Tetragonal TaIrRh2 from first principles

TaIrRh2 was derived from TaIrCo2 (P4/mmm; itself made from TaCo3 by substitution) by replacing Co by Rh.

PBE: plane-wave DFT (VASP), gave the structure
MACE-MPA-0: machine-learned potential, relaxed for itself

Computing times, on virtual CPUs of a shared server
Method | k-points | One run
PBE (VASP) | 9×9×9 | 37 s on 1 CPU
r2SCAN+rVV10 (VASP) | 9×9×9 | 3.6 min on 2 CPUs
MACE-MPA-0 | n/a | under 1 s on 1 CPU
One run is the wall time to compute the 4-atom cell from scratch, at fixed geometry with those k-points, plus any analysis of its bands, orbitals and charges, which differs between methods.

The plasma energy is the unscreened one, from the bands' slopes on the Fermi surface, which was sampled on a fine grid of its own, and not on the k-mesh. It is not the plasmon's energy, which is shifted by transitions between bands. Among metals that have been measured, Drude fits to optical data mostly come within 10% of such values for simple and noble metals. They are up to about 40% lower for transition metals and their compounds, and lower still for strongly correlated ones. The mean over directions is a root mean square. Spin-orbit coupling can matter with Ir and Ta: in tests on metals with 5d elements, it lowered the plasma energy by 5% typically and 17% at most. The product ρλ of resistivity and mean free path follows from the Fermi surface alone, which was sampled on a fine grid of its own, and not on the k-mesh. It assumes one mean free path λ for all electrons, and gives neither ρ nor λ by itself. The smaller it is, the less resistivity a thin film's or wire's surfaces add. As a guide to real films it is rough: among metals that have been measured, fits to resistivity against thickness match it for some, and are larger for most, at times tenfold. The mean over directions is a harmonic one. Spin-orbit coupling can matter with Ir and Ta: in tests on W and Pt, it raised ρλ by 10 to 25%.

The crystal is tetragonal (P4/mmm). Its primitive cell in extended XYZ format, in Å:
4
Lattice="3.8922 0 0 0 3.8922 0 0 0 3.9231" pbc="T T T"
Rh 1.946 0 1.962
Rh 0 1.946 1.962
Ta 0 0 0
Ir 1.946 1.946 0

At 0 K, PBE finds no imaginary vibration at the zone centre.

Formation energy (eV/atom): PBE gives −0.637, MACE-MPA-0 gives −0.632
Volume per atom (Å³): PBE gives 14.86, MACE-MPA-0 gives 14.94
Drude plasma energy (mean over directions), in eV: PBE gives 5.35
Resistivity times mean free path, ρλ (mean over directions), in 10⁻¹⁶ Ω m²: PBE gives 11.0

It has no band gap in PBE, and the states at the Fermi level are mainly Rh d and Ir d.